Relaxed structures: ReSTe

In ReSTe, every Re atom was replaced by Nb, Ta or W. Each began in the structure of ReSTe, and the atoms and the lattice relaxed within its symmetry.

ReSTe (P-6m2), unstable to distortion according to a learned potential, relaxed in r2SCAN+D3(BJ) (VASP):
{"group": "P-6m2", "cell": {"a": 3.363, "c": 12.968}, "sites": [["Re", "1d", "1/3", "2/3", 0.5], ["Re", "1e", "2/3", "1/3", 0], ["S", "2i", "2/3", "1/3", 0.3908], ["Te", "2h", "1/3", "2/3", 0.1437]]}

NbSTe (P-6m2), relaxed in r2SCAN+D3(BJ) (VASP):
{"group": "P-6m2", "cell": {"a": 3.463, "c": 13.139}, "sites": [["Nb", "1d", "1/3", "2/3", 0.5], ["Nb", "1e", "2/3", "1/3", 0], ["S", "2i", "2/3", "1/3", 0.3853], ["Te", "2h", "1/3", "2/3", 0.1465]]}

NbSTe (P-6m2), relaxed in r2SCAN+rVV10 (VASP):
{"group": "P-6m2", "cell": {"a": 3.485, "c": 13.245}, "sites": [["Nb", "1d", "1/3", "2/3", 0.5], ["Nb", "1e", "2/3", "1/3", 0], ["S", "2i", "2/3", "1/3", 0.3855], ["Te", "2h", "1/3", "2/3", 0.1456]]}

TaSTe (P-6m2), relaxed in r2SCAN+D3(BJ) (VASP):
{"group": "P-6m2", "cell": {"a": 3.466, "c": 13.178}, "sites": [["S", "2i", "2/3", "1/3", 0.3857], ["Ta", "1d", "1/3", "2/3", 0.5], ["Ta", "1e", "2/3", "1/3", 0], ["Te", "2h", "1/3", "2/3", 0.145]]}

TaSTe (P-6m2), relaxed in r2SCAN+rVV10 (VASP):
{"group": "P-6m2", "cell": {"a": 3.478, "c": 13.234}, "sites": [["S", "2i", "2/3", "1/3", 0.3862], ["Ta", "1d", "1/3", "2/3", 0.5], ["Ta", "1e", "2/3", "1/3", 0], ["Te", "2h", "1/3", "2/3", 0.1442]]}

WSTe (P-6m2), relaxed in r2SCAN+rVV10 (VASP):
{"group": "P-6m2", "cell": {"a": 3.335, "c": 13.403}, "sites": [["S", "2i", "2/3", "1/3", 0.3875], ["Te", "2h", "1/3", "2/3", 0.1405], ["W", "1d", "1/3", "2/3", 0.5], ["W", "1e", "2/3", "1/3", 0]]}

NbSTe (P-6m2), held on the lattice of ReSTe, relaxed in r2SCAN+D3(BJ) (VASP):
{"group": "P-6m2", "cell": {"a": 3.364, "c": 12.967}, "sites": [["Nb", "1d", "1/3", "2/3", 0.5], ["Nb", "1e", "2/3", "1/3", 0], ["S", "2i", "2/3", "1/3", 0.3819], ["Te", "2h", "1/3", "2/3", 0.1527]]}

NbSTe (P-6m2), held on the lattice of ReSTe, relaxed in PBE+D3(BJ) (VASP):
{"group": "P-6m2", "cell": {"a": 3.311, "c": 12.732}, "sites": [["Nb", "1d", "1/3", "2/3", 0.5], ["Nb", "1e", "2/3", "1/3", 0], ["S", "2i", "2/3", "1/3", 0.3781], ["Te", "2h", "1/3", "2/3", 0.1596]]}

NbSTe (P-6m2), held on the lattice of ReSTe, relaxed in r2SCAN+rVV10 (VASP):
{"group": "P-6m2", "cell": {"a": 3.369, "c": 13.044}, "sites": [["Nb", "1d", "1/3", "2/3", 0.5], ["Nb", "1e", "2/3", "1/3", 0], ["S", "2i", "2/3", "1/3", 0.3815], ["Te", "2h", "1/3", "2/3", 0.153]]}
